Computed properties of PdGaBr6 (P-1)

This crystal was derived from PdGaF6 (P-1) by replacing F by Br.

Method
Structure relaxed by r2SCAN in the program VASP. Relaxed separately: PBEsol (VASP).

Computing times, on virtual CPUs of a shared Intel Xeon server
Method | k-points | One run
r2SCAN (VASP) | 8×9×7 | not given
r2SCAN (GPAW) | 8×9×7 | 19 min on 8 CPUs
PBEsol (VASP) | 8×9×7 | not given
MS-PBEl (VASP) | 8×9×7 | not given
PBEsol+DMFT (w2dynamics) | 6×6×6 | not given
One run is the wall time to compute the 8-atom cell from scratch, at fixed geometry with those k-points, plus any analysis of its bands, orbitals and charges, which differs between methods. DMFT's k-points and times are for primitive cells, which can have fewer atoms, and one run covers its bands and all the iterations of its loop.

A machine-learned potential finds that this structure, once disturbed, distorts and gains at least 110 meV per atom. The formation energy's elemental references include the Br2 molecule. The density of states is a broadened average over interpolated bands, and can be 20% or more from the value at the Fermi level itself. The k-mesh alone can make changes of about 3% in the density of states, so its trend here is hardly resolved.

Structure
The crystal is triclinic, P-1 (No. 2), with a = 6.379 Å, b = 6.403 Å, c = 6.835 Å, α = 62.3°, β = 64.6°, γ = 62.2°. Its sites are Br 2i (0.088, 0.401, 0.755), 2i (0.241, 0.917, 0.252), 2i (0.581, 0.262, 0.263); Ga 1h (1/2, 1/2, 1/2); Pd 1a (0, 0, 0).

Stability
The machine-learned potential PET-MAD-S 1.6 relaxes the crystal into a higher symmetry, or very nearly so.

Properties
Property | Method and value
Formation energy (eV/atom) | r2SCAN gives −0.614, PBEsol gives −0.559
Volume per atom (Å³) | r2SCAN gives 26.30, PBEsol gives 25.24
Density of states at E_F (states/eV per atom) | r2SCAN gives 0.61, PBEsol gives 0.60

It has no band gap in r2SCAN, and the states at the Fermi level are mainly Br p and Pd d. The hybrid HSE06 in the program VASP has no result, as it failed a test of convergence. Dynamical mean-field theory (PBEsol+DMFT in w2dynamics; U = 5.2 eV and J = 0.7 eV on Pd d; a static U of 3 eV on Br p) describes the paramagnet at 600 K. Such results depend on U and J, and some true Mott insulators stay metals. The paramagnet is a bad metal, in which d electrons of Pd scatter too strongly to form quasiparticles, so it has no mass enhancement. It has no large unscreened d moment.